Relaxed structures: TiNbO4

Shear strain was applied to TiNbO4 between [100] and [001]. The strain is the decrease of the right angle between them, in hundredths of a radian. Only the atoms relaxed in the strained cells.

TiNbO4 (I-4m2), +1.12% shear strain between [100] and [001], spin-polarized, relaxed in PBEsol (Quantum ESPRESSO):
{"group": "Cm", "cell": {"a": 10.28, "b": 3.905, "c": 3.905, "beta": 111.68}, "sites": [["Nb", "2a", 0.2499, 0, 0.245], ["O", "2a", 0.0392, 0, 0.0414], ["O", "2a", 0.2102, 0, 0.7077], ["O", "2a", 0.2899, 0.5, 0.2859], ["O", "2a", 0.4607, 0, 0.4642], ["Ti", "2a", 0, 0, 0.5056]]}

TiNbO4 (I-4m2), +1.12% shear strain between [100] and [001], spin-polarized, relaxed in PBE (SIESTA):
{"group": "Cm", "cell": {"a": 10.508, "b": 3.931, "c": 3.931, "beta": 111.33}, "sites": [["Nb", "2a", 0.25, 0, 0.2448], ["O", "2a", 0.0421, 0, 0.0441], ["O", "2a", 0.2081, 0, 0.7058], ["O", "2a", 0.2919, 0.5, 0.288], ["O", "2a", 0.4579, 0, 0.4614], ["Ti", "2a", 0.5, 0.5, 0.5058]]}

TiNbO4 (I-4m2), +2.25% shear strain between [100] and [001], spin-polarized, relaxed in PBEsol (Quantum ESPRESSO):
{"group": "Cm", "cell": {"a": 10.24, "b": 3.905, "c": 3.905, "beta": 111.12}, "sites": [["Nb", "2a", 0.2502, 0, 0.241], ["O", "2a", 0.0393, 0, 0.0432], ["O", "2a", 0.21, 0, 0.7057], ["O", "2a", 0.2899, 0.5, 0.2833], ["O", "2a", 0.4607, 0, 0.4668], ["Ti", "2a", 0.4999, 0.5, 0.5099]]}

TiNbO4 (I-4m2), +2.25% shear strain between [100] and [001], spin-polarized, relaxed in PBE (SIESTA):
{"group": "Cm", "cell": {"a": 10.467, "b": 3.931, "c": 3.932, "beta": 110.77}, "sites": [["Nb", "2a", 0.2501, 0, 0.24], ["O", "2a", 0.0422, 0, 0.0461], ["O", "2a", 0.208, 0, 0.7035], ["O", "2a", 0.2921, 0.5, 0.2846], ["O", "2a", 0.4577, 0, 0.4646], ["Ti", "2a", 0.4999, 0.5, 0.5112]]}

TiNbO4 (I-4m2), +3.38% shear strain between [100] and [001], spin-polarized, relaxed in PBEsol (Quantum ESPRESSO):
{"group": "Cm", "cell": {"a": 10.199, "b": 3.905, "c": 3.905, "beta": 110.56}, "sites": [["Nb", "2a", 0.2504, 0, 0.2366], ["O", "2a", 0.0395, 0, 0.0453], ["O", "2a", 0.2098, 0, 0.7033], ["O", "2a", 0.29, 0.5, 0.2802], ["O", "2a", 0.4606, 0, 0.4698], ["Ti", "2a", 0.4997, 0.5, 0.5149]]}

TiNbO4 (I-4m2), +3.38% shear strain between [100] and [001], spin-polarized, relaxed in PBE (SIESTA):
{"group": "Cm", "cell": {"a": 10.426, "b": 3.931, "c": 3.932, "beta": 110.21}, "sites": [["Nb", "2a", 0.2504, 0, 0.2355], ["O", "2a", 0.0424, 0, 0.0483], ["O", "2a", 0.2077, 0, 0.7011], ["O", "2a", 0.2921, 0.5, 0.2808], ["O", "2a", 0.4577, 0, 0.4681], ["Ti", "2a", 0.4997, 0.5, 0.5163]]}
